Computed properties of Pb2Zr2Se3Te3 (Amm2)

Pb2Zr2Se3Te3 was modelled from Ba2Zr2Se3Te3 (Amm2; itself made from BaZrSe3 by substitution) by replacing Ba by Pb.

How was it computed?
The geometry is from PBEsol (GPAW, 550 eV cutoff) under symmetry constraints. Values from the machine-learned potential PET-OMat-S follow a separate relaxation.

Computing times, on virtual CPUs of a shared server
Method | k-points | One run
PBEsol (GPAW) | 5×5×5 | 1.9 min on 8 CPUs
r2SCAN (VASP) | 5×5×5 | not given
PET-OMat-S | n/a | under 1 s on 1 CPU
One run is the wall time to compute the 10-atom cell from scratch, at fixed geometry with those k-points, plus any analysis of its bands, orbitals and charges, which differs between methods.

An atom moved by 0.9 Å as the cell relaxed, so its bonds may not be those that it was built with. A machine-learned potential finds that this structure, once disturbed, distorts and gains at least 60 meV per atom. The density of states is a broadened average over interpolated bands, and can be 20% or more from the value at the Fermi level itself. A review of the runs doubts the density of states, as the k-mesh, or the interpolation on it, may be too coarse.

Where are the atoms?
data_Pb2Zr2Se3Te3
_symmetry_space_group_name_H-M 'Amm2'
_symmetry_Int_Tables_number 38
_cell_length_a 6.412
_cell_length_b 7.394
_cell_length_c 13.351
_cell_angle_alpha 90
_cell_angle_beta 90
_cell_angle_gamma 90
loop_
_atom_site_label
_atom_site_fract_x
_atom_site_fract_y
_atom_site_fract_z
Se1 0.5 0 0.1466
Se2 0 0.2546 0.0695
Zr1 0.2485 0 0.9973
Te1 0.5 0.2278 0.3908
Te2 0 0 0.807
Pb1 0 0 0.4042
Pb2 0.5 0 0.727

What does the calculation predict?
Formation energy (eV/atom): PBEsol gives −0.673, PET-OMat-S gives −0.735
Volume per atom (Å³): PBEsol gives 31.65, PET-OMat-S gives 35.90
Density of states at E_F (states/eV per atom): PBEsol gives 0.24

It has no band gap in PBEsol, and the states at the Fermi level are mainly Te p and Zr d.

What is known of its stability?
At 0 K, PET-OMat-S finds it unstable, with imaginary vibration at the zone centre (down to 57i cm⁻¹).